Crystal record: ZnSnSbP (Cc)

ZnSnSbP was derived from ZnSnP2 (I-42d) by replacing 50% of the P by Sb in an ordered pattern.

Method
Our DFT code relaxed the cell in r2SCAN, with our DFT code's soft PAW datasets, plane waves to 500 eV, Gaussian smearing of 0.02 eV. A copy was also relaxed with the hybrid HSE06 (our DFT code), PBEsol (our DFT code) and the machine-learned potential PET-OMAD-S.

Computing times, on virtual CPUs of a shared AMD EPYC server
Method | k-points | One run
r2SCAN (our DFT code) | 6×6×6 | 2.5 min on 2 CPUs
PBEsol (our DFT code) | 6×6×6 | 2.8 min on 1 CPU
LAK (VASP) | 6×6×6 | not given
B3LYP (our DFT code) | 3×3×3 | 4.1 min on 2 CPUs
HSE06 (our DFT code) | 3×3×3 | 2.5 min on 4 CPUs
PET-OMAD-S | n/a | 1.5 s on 1 CPU
One run is the wall time to compute the 8-atom cell from scratch, at fixed geometry with those k-points, plus any analysis of its bands, orbitals and charges, which differs between methods. Semilocal runs correct the energies, forces and stresses of B3LYP (our DFT code) and HSE06 (our DFT code) for a coarse k-mesh, and a single run's time leaves them out.

Spin-orbit coupling is left out of the properties listed below, though the crystal holds Sb. The formation energy's elemental references include orthorhombic P. The HSE06 k-mesh is coarse, which can put its gap about 0.05 eV off.

Structure
Monoclinic, Cc (No. 9), with a = 8.465 Å, b = 8.471 Å, c = 7.298 Å, β = 125.3°
P 4a (0.262, 0.635, 0.249)
Sb 4a (0.238, 0.110, 0.251)
Zn 4a (0.106, 0.149, 0.500)
Sn 4a (0.144, 0.389, 0.000)

Zn has 2 P at 2.37 to 2.38 and 2 Sb at 2.65 to 2.66 Å; Sn has 2 P at 2.55 to 2.56 and 2 Sb at 2.80 to 2.81 Å.

Properties
Property | r2SCAN | HSE06 | PBEsol | PET-OMAD-S
Band gap (eV) | 0.53 | 0.88 | 0.19 | n/a
Formation energy (eV/atom) | −0.164 | −0.167 | −0.083 | −0.082
Volume per atom (Å³) | 26.69 | 26.85 | 26.25 | 26.15
Bulk modulus (GPa) | n/a | n/a | 58 | 56
Harmonic-mean electron mass (m_e) | 0.048 | 0.062 | n/a | n/a
Harmonic-mean hole mass (m_e) | 0.10 | 0.13 | n/a | n/a
Shear modulus (GPa) | n/a | n/a | 31 | 27
Debye temperature from elasticity (K) | n/a | n/a | 271 | 252

In r2SCAN the valence edge is mainly Sb p and P p.

Stability
At 0 K, r2SCAN finds no imaginary vibration at the zone centre. Its r2SCAN energy of mixing from ZnSnP2 and ZnSnSb2 in the I-42d structure is +27 meV/atom.